Relaxed structures: ScAs

Biaxial strain was applied to ScAs in the (001) plane. Positive strain is tensile. The atoms and the rest of the lattice relaxed, so that the only stress is the imposed one.

ScAs (Fm-3m), -2.4% biaxial strain in the (001) plane, relaxed in PBEsol (our DFT code):
{"group": "I4/mmm", "cell": {"a": 3.734, "c": 5.45}, "sites": [["As", "2b", 0, 0, 0.5], ["Sc", "2a", 0, 0, 0]]}

ScAs (Fm-3m), -2.4% biaxial strain in the (001) plane, relaxed in r2SCAN (our DFT code):
{"group": "I4/mmm", "cell": {"a": 3.778, "c": 5.521}, "sites": [["As", "2b", 0, 0, 0.5], ["Sc", "2a", 0, 0, 0]]}

ScAs (Fm-3m), -1.2% biaxial strain in the (001) plane, relaxed in PBEsol (our DFT code):
{"group": "I4/mmm", "cell": {"a": 3.78, "c": 5.43}, "sites": [["As", "2b", 0, 0, 0.5], ["Sc", "2a", 0, 0, 0]]}

ScAs (Fm-3m), -1.2% biaxial strain in the (001) plane, relaxed in r2SCAN (our DFT code):
{"group": "I4/mmm", "cell": {"a": 3.825, "c": 5.497}, "sites": [["As", "2b", 0, 0, 0.5], ["Sc", "2a", 0, 0, 0]]}

ScAs (Fm-3m), +1.2% biaxial strain in the (001) plane, relaxed in PBEsol (our DFT code):
{"group": "I4/mmm", "cell": {"a": 3.872, "c": 5.392}, "sites": [["As", "2b", 0, 0, 0.5], ["Sc", "2a", 0, 0, 0]]}

ScAs (Fm-3m), +1.2% biaxial strain in the (001) plane, relaxed in r2SCAN (our DFT code):
{"group": "I4/mmm", "cell": {"a": 3.918, "c": 5.452}, "sites": [["As", "2b", 0, 0, 0.5], ["Sc", "2a", 0, 0, 0]]}

ScAs (Fm-3m), +2.4% biaxial strain in the (001) plane, relaxed in PBEsol (our DFT code):
{"group": "I4/mmm", "cell": {"a": 3.918, "c": 5.373}, "sites": [["As", "2b", 0, 0, 0.5], ["Sc", "2a", 0, 0, 0]]}

ScAs (Fm-3m), +2.4% biaxial strain in the (001) plane, relaxed in r2SCAN (our DFT code):
{"group": "I4/mmm", "cell": {"a": 3.964, "c": 5.43}, "sites": [["As", "2b", 0, 0, 0.5], ["Sc", "2a", 0, 0, 0]]}

ScAs (Fm-3m), +2.4% biaxial strain in the (001) plane, relaxed in PBE (SIESTA):
{"group": "I4/mmm", "cell": {"a": 3.976, "c": 5.447}, "sites": [["As", "2b", 0, 0, 0.5], ["Sc", "2a", 0, 0, 0]]}

ScAs (Fm-3m), +2.4% biaxial strain in the (001) plane, other dimensions held, relaxed in PBEsol (our DFT code):
{"group": "I4/mmm", "cell": {"a": 3.918, "c": 5.411}, "sites": [["As", "2b", 0, 0, 0.5], ["Sc", "2a", 0, 0, 0]]}

ScAs (Fm-3m), +2.4% biaxial strain in the (001) plane, other dimensions held, relaxed in r2SCAN (our DFT code):
{"group": "I4/mmm", "cell": {"a": 3.964, "c": 5.475}, "sites": [["As", "2b", 0, 0, 0.5], ["Sc", "2a", 0, 0, 0]]}
